Relaxed structures: GeS2

The crystal structure of GeS2 was changed from I-42d to P42/nmc, pyrite or trigonal prismatic (2H). The composition was held, and the atoms and the lattice relaxed within each structure's symmetry.

GeS2 (P63/mmc), unstable to distortion according to a learned potential, relaxed in PBE+D3(BJ) (GPAW):
{"group": "P6_3/mmc", "cell": {"a": 3.411, "c": 10.732}, "sites": [["Ge", "2c", "1/3", "2/3", 0.25], ["S", "4f", "1/3", "2/3", 0.6078]]}
